Relaxed structures: CaPdAuAg

In CaPdAuAg, one Au atom in 8 was replaced by Co, Cu or Cd. All runs used one cell of 32 atoms, in which the atoms and the lattice relaxed.

Co substituting for Au in CaPdAuAg (I-4m2), 1 in 8, spin-polarized, relaxed in r2SCAN:
{"group": "I-4m2", "cell": {"a": 8.443, "c": 16.72}, "sites": [["Ag", "8i", 0, 0.2524, 0.1255], ["Ag", "8i", 0, 0.2564, 0.6276], ["Au", "2c", 0, 0.5, 0.25], ["Au", "4e", 0, 0, 0.249], ["Au", "8g", 0.2474, 0.2474, 0.5], ["Ca", "8i", 0, 0.2474, 0.3735], ["Ca", "8i", 0, 0.2476, 0.8771], ["Co", "2d", 0, 0.5, 0.75], ["Pd", "2a", 0, 0, 0], ["Pd", "2b", 0, 0, 0.5], ["Pd", "4f", 0, 0.5, 0.0003], ["Pd", "8h", 0.2419, 0.2581, 0.75]]}

Co substituting for Au in CaPdAuAg (I-4m2), 1 in 8, spin-polarized, relaxed in PBEsol:
{"group": "I-4m2", "cell": {"a": 8.313, "c": 16.618}, "sites": [["Ag", "8i", 0, 0.2513, 0.1256], ["Ag", "8i", 0, 0.2559, 0.6282], ["Au", "2c", 0, 0.5, 0.25], ["Au", "4e", 0, 0, 0.2489], ["Au", "8g", 0.2482, 0.2482, 0.5], ["Ca", "8i", 0, 0.2477, 0.3737], ["Ca", "8i", 0, 0.2507, 0.8759], ["Co", "2d", 0, 0.5, 0.75], ["Pd", "2a", 0, 0, 0], ["Pd", "2b", 0, 0, 0.5], ["Pd", "4f", 0, 0.5, 0.0009], ["Pd", "8h", 0.2423, 0.2577, 0.75]]}

Cu substituting for Au in CaPdAuAg (I-4m2), 1 in 8, relaxed in r2SCAN:
{"group": "I-4m2", "cell": {"a": 8.437, "c": 16.701}, "sites": [["Ag", "8i", 0, 0.2508, 0.1252], ["Ag", "8i", 0, 0.2547, 0.6276], ["Au", "2c", 0, 0.5, 0.25], ["Au", "4e", 0, 0, 0.2492], ["Au", "8g", 0.2485, 0.2485, 0.5], ["Ca", "8i", 0, 0.2483, 0.3741], ["Ca", "8i", 0, 0.2503, 0.8755], ["Cu", "2d", 0, 0.5, 0.75], ["Pd", "2a", 0, 0, 0], ["Pd", "2b", 0, 0, 0.5], ["Pd", "4f", 0, 0.5, 0.0002], ["Pd", "8h", 0.2441, 0.2559, 0.75]]}

Cu substituting for Au in CaPdAuAg (I-4m2), 1 in 8, relaxed in PBEsol:
{"group": "I-4m2", "cell": {"a": 8.314, "c": 16.625}, "sites": [["Ag", "8i", 0, 0.2505, 0.1252], ["Ag", "8i", 0, 0.2539, 0.6273], ["Au", "2c", 0, 0.5, 0.25], ["Au", "4e", 0, 0, 0.2496], ["Au", "8g", 0.2491, 0.2491, 0.5], ["Ca", "8i", 0, 0.2487, 0.3745], ["Ca", "8i", 0, 0.2507, 0.875], ["Cu", "2d", 0, 0.5, 0.75], ["Pd", "2a", 0, 0, 0], ["Pd", "2b", 0, 0, 0.5], ["Pd", "4f", 0, 0.5, 0.5], ["Pd", "8h", 0.2454, 0.2546, 0.75]]}

Cd substituting for Au in CaPdAuAg (I-4m2), 1 in 8, relaxed in r2SCAN:
{"group": "I-4m2", "cell": {"a": 8.431, "c": 16.945}, "sites": [["Ag", "8i", 0, 0.2534, 0.6241], ["Ag", "8i", 0, 0.2534, 0.125], ["Au", "2c", 0, 0.5, 0.25], ["Au", "4e", 0, 0, 0.2488], ["Au", "8g", 0.2474, 0.2474, 0.5], ["Ca", "8i", 0, 0.2435, 0.8792], ["Ca", "8i", 0, 0.2478, 0.374], ["Cd", "2d", 0, 0.5, 0.75], ["Pd", "2a", 0, 0, 0], ["Pd", "2b", 0, 0, 0.5], ["Pd", "4f", 0, 0.5, 0.0005], ["Pd", "8h", 0.2474, 0.2526, 0.75]]}

Cd substituting for Au in CaPdAuAg (I-4m2), 1 in 8, relaxed in PBEsol:
{"group": "I-4m2", "cell": {"a": 8.308, "c": 16.865}, "sites": [["Ag", "8i", 0, 0.2526, 0.624], ["Ag", "8i", 0, 0.2529, 0.1249], ["Au", "2c", 0, 0.5, 0.25], ["Au", "4e", 0, 0, 0.2492], ["Au", "8g", 0.2482, 0.2482, 0.5], ["Ca", "8i", 0, 0.244, 0.8786], ["Ca", "8i", 0, 0.2483, 0.3745], ["Cd", "2d", 0, 0.5, 0.75], ["Pd", "2a", 0, 0, 0], ["Pd", "2b", 0, 0, 0.5], ["Pd", "4f", 0, 0.5, 0.0001], ["Pd", "8h", 0.2487, 0.2513, 0.75]]}
